Relaxed structures: V3GeN

Biaxial strain was applied to V3GeN in the (001) plane. Positive strain is tensile. Indices refer to the conventional cell of the ordered crystal (Cmcm). The atoms and the rest of the lattice relaxed, so that the only stress is the imposed one.

V3GeN (Cmcm), +1.2% biaxial strain in the (001) plane, relaxed in r2SCAN (VASP):
{"group": "Cmcm", "cell": {"a": 3.066, "b": 10.149, "c": 7.656}, "sites": [["Ge", "4c", 0, 0.2584, 0.25], ["N", "4a", 0, 0, 0], ["V", "4c", 0, 0.0376, 0.75], ["V", "8f", 0, 0.3745, 0.5476]]}

V3GeN (Cmcm), +1.2% biaxial strain in the (001) plane, relaxed in PBEsol (Quantum ESPRESSO):
{"group": "Cmcm", "cell": {"a": 3.024, "b": 10.121, "c": 7.64}, "sites": [["Ge", "4c", 0, 0.258, 0.25], ["N", "4a", 0, 0, 0], ["V", "4c", 0, 0.0363, 0.75], ["V", "8f", 0, 0.3753, 0.5461]]}

V3GeN (Cmcm), +2.4% biaxial strain in the (001) plane, relaxed in r2SCAN (VASP):
{"group": "Cmcm", "cell": {"a": 3.102, "b": 10.269, "c": 7.583}, "sites": [["Ge", "4c", 0, 0.2586, 0.25], ["N", "4a", 0, 0, 0], ["V", "4c", 0, 0.0401, 0.75], ["V", "8f", 0, 0.3763, 0.549]]}

V3GeN (Cmcm), +2.4% biaxial strain in the (001) plane, relaxed in PBEsol (Quantum ESPRESSO):
{"group": "Cmcm", "cell": {"a": 3.06, "b": 10.241, "c": 7.563}, "sites": [["Ge", "4c", 0, 0.2581, 0.25], ["N", "4a", 0, 0, 0], ["V", "4c", 0, 0.0392, 0.75], ["V", "8f", 0, 0.377, 0.5478]]}

V3GeN (Cmcm), +3.6% biaxial strain in the (001) plane, relaxed in r2SCAN (VASP):
{"group": "Cmcm", "cell": {"a": 3.138, "b": 10.39, "c": 7.513}, "sites": [["Ge", "4c", 0, 0.2589, 0.25], ["N", "4a", 0, 0, 0], ["V", "4c", 0, 0.0429, 0.75], ["V", "8f", 0, 0.378, 0.5508]]}

V3GeN (Cmcm), +3.6% biaxial strain in the (001) plane, relaxed in PBEsol (Quantum ESPRESSO):
{"group": "Cmcm", "cell": {"a": 3.096, "b": 10.361, "c": 7.492}, "sites": [["Ge", "4c", 0, 0.2584, 0.25], ["N", "4a", 0, 0, 0], ["V", "4c", 0, 0.0421, 0.75], ["V", "8f", 0, 0.3786, 0.5496]]}

V3GeN (Cmcm), +3.6% biaxial strain in the (001) plane, other dimensions held, relaxed in r2SCAN (VASP):
{"group": "Cmcm", "cell": {"a": 3.138, "b": 10.39, "c": 7.735}, "sites": [["Ge", "4c", 0, 0.2592, 0.25], ["N", "4a", 0, 0, 0], ["V", "4c", 0, 0.0364, 0.75], ["V", "8f", 0, 0.3779, 0.5485]]}

V3GeN (Cmcm), +3.6% biaxial strain in the (001) plane, other dimensions held, relaxed in PBEsol (Quantum ESPRESSO):
{"group": "Cmcm", "cell": {"a": 3.096, "b": 10.361, "c": 7.719}, "sites": [["Ge", "4c", 0, 0.2586, 0.25], ["N", "4a", 0, 0, 0], ["V", "4c", 0, 0.0354, 0.75], ["V", "8f", 0, 0.3784, 0.5472]]}
